Computed properties of Pd4Al3Ga3 (P2/m)

This crystal was modelled from Pd2Al3 (P-3m1) by making a 1 + 1 superlattice of Al and Ga (11-20) planes.

How was it computed?
The geometry is from r2SCAN (VASP, 450 eV cutoff) under symmetry constraints. Values from the machine-learned potential PET-OMat-S follow a separate relaxation.

Computing times, on virtual CPUs of a shared Intel Xeon server
Method | k-points | One run
r2SCAN (VASP) | 7×6×4 | not given
r2SCAN (GPAW) | 7×6×4 | 3.8 min on 8 CPUs
r2SCAN+rVV10 (VASP) | 7×6×4 | not given
HSE06 (VASP) | 8×6×4 | not given
PET-OMat-S | n/a | under 1 s on 1 CPU
One run is the wall time to compute the 10-atom cell from scratch, at fixed geometry with those k-points, plus any analysis of its bands, orbitals and charges, which differs between methods. HSE06 (VASP) takes its exact exchange from every second k-point along each axis.

The density of states is a broadened average over interpolated bands, and can be 20% or more from the value at the Fermi level itself.

Where are the atoms?
The crystal is monoclinic (P2/m). Its primitive cell in extended XYZ format, in Å:
10
Lattice="0 0 4.2159 5.1944 -0.0064 0 -0.0092 7.2999 0" pbc="T T T"
Ga 0 0 0
Ga 1.862 4.866 0
Ga 3.323 2.427 0
Al -0.005 3.65 2.108
Al 1.849 1.226 2.108
Al 3.336 6.068 2.108
Pd 4.388 4.859 0
Pd 4.368 1.203 2.108
Pd 0.797 2.435 0
Pd 0.817 6.09 2.108

What is known of its stability?
At 0 K, PET-OMat-S finds no imaginary vibration in a supercell of 40 atoms.

What does the calculation predict?
Property | r2SCAN | PET-OMat-S
Formation energy (eV/atom) | −0.676 | −0.643
Volume per atom (Å³) | 15.99 | 16.56
Bulk modulus (GPa) | n/a | 113
Density of states within 0.4 eV of E_F (states/eV per atom) | 0.23 | n/a

It has no band gap in r2SCAN. It has none in HSE06 either.